Relaxed structures: Sc4IrNiCu2

In Sc4IrNiCu2, one Ni atom in 4 was replaced by Fe, Co or Pt. All runs used one cell of 32 atoms, in which the atoms and the lattice relaxed.

Sc4IrNiCu2 (R-3m), relaxed in r2SCAN+SOC:
{"group": "R-3m", "cell": {"a": 4.535, "c": 22.221}, "sites": [["Cu", "6c", 0, 0, 0.2487], ["Ir", "3b", 0, 0, 0.5], ["Ni", "3a", 0, 0, 0], ["Sc", "6c", 0, 0, 0.1241], ["Sc", "6c", 0, 0, 0.3743]]}

Sc4IrNiCu2 (R-3m), relaxed in HSE06:
{"group": "R-3m", "cell": {"a": 4.553, "c": 22.324}, "sites": [["Cu", "6c", 0, 0, 0.2477], ["Ir", "3b", 0, 0, 0.5], ["Ni", "3a", 0, 0, 0], ["Sc", "6c", 0, 0, 0.1245], ["Sc", "6c", 0, 0, 0.3747]]}

Sc4IrNiCu2 (R-3m), relaxed in HSE12s:
{"group": "R-3m", "cell": {"a": 4.559, "c": 22.355}, "sites": [["Cu", "6c", 0, 0, 0.2477], ["Ir", "3b", 0, 0, 0.5], ["Ni", "3a", 0, 0, 0], ["Sc", "6c", 0, 0, 0.1247], ["Sc", "6c", 0, 0, 0.3749]]}

Fe substituting for Ni in Sc4IrNiCu2 (R-3m), 1 in 4, relaxed in r2SCAN:
{"group": "R-3m", "cell": {"a": 9.061, "c": 22.199}, "sites": [["Cu", "6c", 0, 0, 0.2488], ["Cu", "18h", 0.0034, 0.5017, 0.7501], ["Fe", "3a", 0, 0, 0], ["Ir", "3b", 0, 0, 0.5], ["Ir", "9d", 0, 0.5, 0.5], ["Ni", "9e", 0, 0.5, 0], ["Sc", "6c", 0, 0, 0.1233], ["Sc", "6c", 0, 0, 0.374], ["Sc", "18h", 0.0005, 0.5002, 0.8759], ["Sc", "18h", 0.0027, 0.5013, 0.626]]}

Fe substituting for Ni in Sc4IrNiCu2 (R-3m), 1 in 4, relaxed in PBEsol:
{"group": "R-3m", "cell": {"a": 8.99, "c": 22.014}, "sites": [["Cu", "6c", 0, 0, 0.2484], ["Cu", "18h", 0.0018, 0.5009, 0.7509], ["Fe", "3a", 0, 0, 0], ["Ir", "3b", 0, 0, 0.5], ["Ir", "9d", 0, 0.5, 0.5], ["Ni", "9e", 0, 0.5, 0], ["Sc", "6c", 0, 0, 0.1228], ["Sc", "6c", 0, 0, 0.3738], ["Sc", "18h", 0.0007, 0.5003, 0.8761], ["Sc", "18h", 0.0036, 0.5018, 0.6263]]}

Fe substituting for Ni in Sc4IrNiCu2 (R-3m), 1 in 4, relaxed in r2SCAN+SOC:
{"group": "R-3m", "cell": {"a": 9.061, "c": 22.195}, "sites": [["Cu", "6c", 0, 0, 0.2487], ["Cu", "18h", 0.0035, 0.5017, 0.7503], ["Fe", "3a", 0, 0, 0], ["Ir", "3b", 0, 0, 0.5], ["Ir", "9d", 0, 0.5, 0.5], ["Ni", "9e", 0, 0.5, 0], ["Sc", "6c", 0, 0, 0.1233], ["Sc", "6c", 0, 0, 0.3741], ["Sc", "18h", 0.0005, 0.5002, 0.8758], ["Sc", "18h", 0.0027, 0.5013, 0.626]]}

Fe substituting for Ni in Sc4IrNiCu2 (R-3m), 1 in 4, relaxed in HSE06:
{"group": "R-3m", "cell": {"a": 9.096, "c": 22.303}, "sites": [["Cu", "6c", 0, 0, 0.2475], ["Cu", "18h", 0.0061, 0.5031, 0.7505], ["Fe", "3a", 0, 0, 0], ["Ir", "3b", 0, 0, 0.5], ["Ir", "9d", 0, 0.5, 0.5], ["Ni", "9e", 0, 0.5, 0], ["Sc", "6c", 0, 0, 0.1239], ["Sc", "6c", 0, 0, 0.3745], ["Sc", "18h", 0.0007, 0.5004, 0.8754], ["Sc", "18h", 0.0018, 0.5009, 0.6255]]}

Co substituting for Ni in Sc4IrNiCu2 (R-3m), 1 in 4, relaxed in r2SCAN:
{"group": "R-3m", "cell": {"a": 9.063, "c": 22.198}, "sites": [["Co", "3a", 0, 0, 0], ["Cu", "6c", 0, 0, 0.2488], ["Cu", "18h", 0.0016, 0.5008, 0.7506], ["Ir", "3b", 0, 0, 0.5], ["Ir", "9d", 0, 0.5, 0.5], ["Ni", "9e", 0, 0.5, 0], ["Sc", "6c", 0, 0, 0.1234], ["Sc", "6c", 0, 0, 0.3741], ["Sc", "18h", 0.0003, 0.5002, 0.8759], ["Sc", "18h", 0.0021, 0.5011, 0.626]]}

Co substituting for Ni in Sc4IrNiCu2 (R-3m), 1 in 4, relaxed in PBEsol:
{"group": "R-3m", "cell": {"a": 8.993, "c": 22.02}, "sites": [["Co", "3a", 0, 0, 0], ["Cu", "6c", 0, 0, 0.2484], ["Cu", "18h", 0.0006, 0.5003, 0.7513], ["Ir", "3b", 0, 0, 0.5], ["Ir", "9d", 0, 0.5, 0.5], ["Ni", "9e", 0, 0.5, 0], ["Sc", "6c", 0, 0, 0.1231], ["Sc", "6c", 0, 0, 0.3739], ["Sc", "18h", 0.0005, 0.5002, 0.8761], ["Sc", "18h", 0.0025, 0.5013, 0.6262]]}

Co substituting for Ni in Sc4IrNiCu2 (R-3m), 1 in 4, relaxed in r2SCAN+SOC:
{"group": "R-3m", "cell": {"a": 9.063, "c": 22.193}, "sites": [["Co", "3a", 0, 0, 0], ["Cu", "6c", 0, 0, 0.2486], ["Cu", "18h", 0.0015, 0.5008, 0.7508], ["Ir", "3b", 0, 0, 0.5], ["Ir", "9d", 0, 0.5, 0.5], ["Ni", "9e", 0, 0.5, 0], ["Sc", "6c", 0, 0, 0.1234], ["Sc", "6c", 0, 0, 0.3741], ["Sc", "18h", 0.0003, 0.5002, 0.8759], ["Sc", "18h", 0.0021, 0.5011, 0.626]]}

Co substituting for Ni in Sc4IrNiCu2 (R-3m), 1 in 4, relaxed in HSE06:
{"group": "R-3m", "cell": {"a": 9.097, "c": 22.281}, "sites": [["Co", "3a", 0, 0, 0], ["Cu", "6c", 0, 0, 0.2475], ["Cu", "18h", 0.0033, 0.5016, 0.7513], ["Ir", "3b", 0, 0, 0.5], ["Ir", "9d", 0, 0.5, 0.5], ["Ni", "9e", 0, 0.5, 0], ["Sc", "6c", 0, 0, 0.1237], ["Sc", "6c", 0, 0, 0.3745], ["Sc", "18h", 0.0005, 0.5003, 0.8755], ["Sc", "18h", 0.0022, 0.5011, 0.6256]]}

Pt substituting for Ni in Sc4IrNiCu2 (R-3m), 1 in 4, relaxed in r2SCAN:
{"group": "R-3m", "cell": {"a": 9.095, "c": 22.287}, "sites": [["Cu", "6c", 0, 0, 0.2487], ["Cu", "18h", 0.0002, 0.5001, 0.2488], ["Ir", "3b", 0, 0, 0.5], ["Ir", "9d", 0, 0.5, 0.5], ["Ni", "9e", 0, 0.5, 0], ["Pt", "3a", 0, 0, 0], ["Sc", "6c", 0, 0, 0.1258], ["Sc", "6c", 0, 0, 0.3747], ["Sc", "18h", 0.0011, 0.5006, 0.1243], ["Sc", "18h", 0.0046, 0.5023, 0.3748]]}

Pt substituting for Ni in Sc4IrNiCu2 (R-3m), 1 in 4, relaxed in PBEsol:
{"group": "R-3m", "cell": {"a": 9.026, "c": 22.112}, "sites": [["Cu", "6c", 0, 0, 0.2484], ["Cu", "18h", 0.0009, 0.5004, 0.7513], ["Ir", "3b", 0, 0, 0.5], ["Ir", "9d", 0, 0.5, 0.5], ["Ni", "9e", 0, 0.5, 0], ["Pt", "3a", 0, 0, 0], ["Sc", "6c", 0, 0, 0.1257], ["Sc", "6c", 0, 0, 0.3747], ["Sc", "18h", 0.0013, 0.5007, 0.1242], ["Sc", "18h", 0.0049, 0.5024, 0.3747]]}

Pt substituting for Ni in Sc4IrNiCu2 (R-3m), 1 in 4, relaxed in r2SCAN+SOC:
{"group": "R-3m", "cell": {"a": 9.094, "c": 22.28}, "sites": [["Cu", "6c", 0, 0, 0.2486], ["Cu", "18h", 0.0001, 0.5001, 0.2487], ["Ir", "3b", 0, 0, 0.5], ["Ir", "9d", 0, 0.5, 0.5], ["Ni", "9e", 0, 0.5, 0], ["Pt", "3a", 0, 0, 0], ["Sc", "6c", 0, 0, 0.1257], ["Sc", "6c", 0, 0, 0.3747], ["Sc", "18h", 0.0011, 0.5005, 0.1243], ["Sc", "18h", 0.0043, 0.5022, 0.3748]]}

Pt substituting for Ni in Sc4IrNiCu2 (R-3m), 1 in 4, relaxed in HSE06:
{"group": "R-3m", "cell": {"a": 9.128, "c": 22.38}, "sites": [["Cu", "6c", 0, 0, 0.2475], ["Cu", "18h", 0.0012, 0.5006, 0.752], ["Ir", "3b", 0, 0, 0.5], ["Ir", "9d", 0, 0.5, 0.5], ["Ni", "9e", 0, 0.5, 0], ["Pt", "3a", 0, 0, 0], ["Sc", "6c", 0, 0, 0.1259], ["Sc", "6c", 0, 0, 0.3751], ["Sc", "18h", 0.001, 0.5005, 0.1247], ["Sc", "18h", 0.0042, 0.5021, 0.3752]]}

Pt substituting for Ni in Sc4IrNiCu2 (R-3m), 1 in 4, relaxed in HSE12s:
{"group": "R-3m", "cell": {"a": 9.139, "c": 22.412}, "sites": [["Cu", "6c", 0, 0, 0.2475], ["Cu", "18h", 0.0012, 0.5006, 0.752], ["Ir", "3b", 0, 0, 0.5], ["Ir", "9d", 0, 0.5, 0.5], ["Ni", "9e", 0, 0.5, 0], ["Pt", "3a", 0, 0, 0], ["Sc", "6c", 0, 0, 0.126], ["Sc", "6c", 0, 0, 0.3753], ["Sc", "18h", 0.0008, 0.5004, 0.1249], ["Sc", "18h", 0.0039, 0.502, 0.3754]]}
